Crystal record: Nb2Zr4B3C (C2)

This crystal was derived from HfZr2C2 (Immm) by replacing 75% of the C by B in an ordered pattern, then replacing Hf by Nb.

How was it computed?
Structure relaxed by r2SCAN in our DFT code. Relaxed separately: the hybrid HSE06 (our DFT code) and PBEsol (our DFT code).

Computing times, on virtual CPUs of a shared AMD EPYC server
Method | k-points | One run
r2SCAN (our DFT code) | 7×7×6 | 2.4 min on 1 CPU
PBEsol (our DFT code) | 7×7×6 | 74 s on 1 CPU
r2SCAN+SOC (our DFT code) | 7×7×6 | 2.8 min on 2 CPUs
TM (VASP) | 7×7×6 | not given
HSE06 (our DFT code) | 7×7×6 | 88 s on 6 CPUs
One run is the wall time to compute the 10-atom cell from scratch, at fixed geometry with those k-points, plus any analysis of its bands, orbitals and charges, which differs between methods.

The formation energy's elemental references include diamond-cubic C. HSE06 tends to make a metal's bands too wide and its moments too large, so a GGA is often nearer to measurement. The density of states is a broadened average over interpolated bands, and can be 20% or more from the value at the Fermi level itself.

Where are the atoms?
The crystal is monoclinic (C2). Its primitive cell in POSCAR format:
Nb2Zr4B3C
1.0
-1.6445 -2.4196 -4.9577
1.6445 2.4196 -4.9577
3.2766 -4.8305 0
B C Zr Nb
3 1 4 2
Direct
0.0924 0.5924 0.75
0.5918 0.0918 0.25
0.4073 0.9073 0.75
0.9119 0.4119 0.25
0.1638 0.1749 0.4946
0.6749 0.6638 0.0054
0.32 0.3311 0.0034
0.8311 0.82 0.4966
0.9972 0.0096 0.0049
0.5096 0.4972 0.4951

What is known of its stability?
At 0 K, r2SCAN finds no imaginary vibration at the zone centre.

What does the calculation predict?
Formation energy (eV/atom): r2SCAN gives −0.499, HSE06 gives −0.513, PBEsol gives −0.441
Volume per atom (Å³): r2SCAN gives 15.74, HSE06 gives 15.55, PBEsol gives 15.29
Bulk modulus (GPa): PBEsol gives 159
Density of states at E_F (states/eV per atom): r2SCAN gives 0.65, HSE06 gives 0.48, PBEsol gives 0.69
Shear modulus (GPa): PBEsol gives 59
Debye temperature from elasticity (K): PBEsol gives 406

It has no band gap in r2SCAN, and the states at the Fermi level are mainly Zr d and Nb d. It has none in HSE06 either.